MoWAl6 (C2/m)

This crystal was built from NbWAl6 (C2/m; itself made from NbAl3 by substitution) by replacing Nb by Mo.

How was it computed?
Structure relaxed by PBEsol in the program GPAW. Also run on that structure: rev-vdW-DF2 (VASP). Relaxed separately: the machine-learned potential MACE-MPA-0.

Computing times, on virtual CPUs of a shared Intel Xeon server
Method | k-points | One run
PBEsol (GPAW) | 11×11×6 | 6.5 min on 8 CPUs
rev-vdW-DF2 (VASP) | 11×11×6 | not given
revTPSS (VASP) | 11×11×6 | not given
MACE-MPA-0 | n/a | under 1 s on 1 CPU
One run is the wall time to compute the 8-atom cell from scratch, at fixed geometry with those k-points, plus any analysis of its bands, orbitals and charges, which differs between methods.

A machine-learned potential finds that this structure, once disturbed, distorts and gains at least 6 meV per atom. The density of states is a broadened average over interpolated bands, and can be 20% or more from the value at the Fermi level itself. The spins were started parallel, and another order may lie lower.

Where are the atoms?
The crystal is monoclinic (C2/m). Its primitive cell in POSCAR format:
MoWAl6
1.0
4.5178 -1.9782 0.0164
4.5178 1.9782 0.0164
-2.9806 0 6.6756
Al Mo W
6 1 1
Direct
0.5002 0.5002 0.2499
0.7497 0.7497 0.1249
0.2492 0.2492 0.3747
0.4998 0.4998 0.7501
0.7508 0.7508 0.6253
0.2503 0.2503 0.8751
0 0 0.5
0 0 0

What is known of its stability?
At 0 K, MACE-MPA-0 finds no imaginary vibration in a supercell of 64 atoms.

What does the calculation predict?
Property | PBEsol | MACE-MPA-0 | rev-vdW-DF2
Formation energy (eV/atom) | −0.178 | −0.252 | n/a
Spin moment per atom (μB) | 0.01 | n/a | 0.07
Volume per atom (Å³) | 14.94 | 14.43 | n/a
Bulk modulus (GPa) | n/a | 151 | n/a
Density of states at E_F (states/eV per atom) | 0.50 | n/a | 0.61

It has no band gap in PBEsol, and the states at the Fermi level are mainly Mo d and W d. In VASP, PBEsol gives a spin moment per atom of 0.07 μB and a density of states at E_F of 0.60 states/eV per atom.